Relaxed structures: Y5Ir2O12

In Y5Ir2O12, a fraction x of the Ir atoms was replaced by Rh. Every composition used one cell of 19 atoms with 2 of these sites, and the atoms and the lattice relaxed.

Y5Ir2O12 (C2/m), spin-polarized, relaxed in r2SCAN (doubtful):
{"group": "C2/m", "cell": {"a": 12.307, "b": 5.937, "c": 7.206, "beta": 107.15}, "sites": [["Ir", "4h", 0, 0.247, 0.5], ["O", "4i", 0, 0, 0.3185], ["O", "4i", 0.0002, 0.5, 0.6877], ["O", "8j", 0.1522, 0.2493, 0.0736], ["O", "8j", 0.1654, 0.264, 0.5841], ["Y", "2a", 0, 0, 0], ["Y", "4i", 0.1917, 0.5, 0.3293], ["Y", "4i", 0.1988, 0.5, 0.8611]]}

Y5IrRhO12 (C2), spin-polarized, relaxed in r2SCAN (doubtful):
{"group": "C2", "cell": {"a": 12.308, "b": 5.895, "c": 7.218, "beta": 107.21}, "sites": [["Ir", "2b", 0, 0.757, 0.5], ["O", "4c", 0.0001, 0.0019, 0.6825], ["O", "4c", 0.0003, 0.5036, 0.6876], ["O", "4c", 0.1516, 0.7478, 0.0721], ["O", "4c", 0.1535, 0.2468, 0.0757], ["O", "4c", 0.1627, 0.7395, 0.5835], ["O", "4c", 0.1668, 0.2655, 0.5831], ["Rh", "2b", 0, 0.2498, 0.5], ["Y", "2a", 0, 0.9973, 0], ["Y", "4c", 0.1911, 0.4991, 0.3291], ["Y", "4c", 0.1982, 0.4938, 0.8606]]}

Y5Rh2O12 (C2/m), spin-polarized, relaxed in HSE06:
{"group": "C2/m", "cell": {"a": 12.266, "b": 5.837, "c": 7.211, "beta": 107.22}, "sites": [["O", "4i", 0, 0, 0.3208], ["O", "4i", 0.0001, 0.5, 0.6845], ["O", "8j", 0.1524, 0.2489, 0.0741], ["O", "8j", 0.1638, 0.2636, 0.5826], ["Rh", "4h", 0, 0.2451, 0.5], ["Y", "2a", 0, 0, 0], ["Y", "4i", 0.1911, 0.5, 0.3304], ["Y", "4i", 0.1974, 0.5, 0.8597]]}
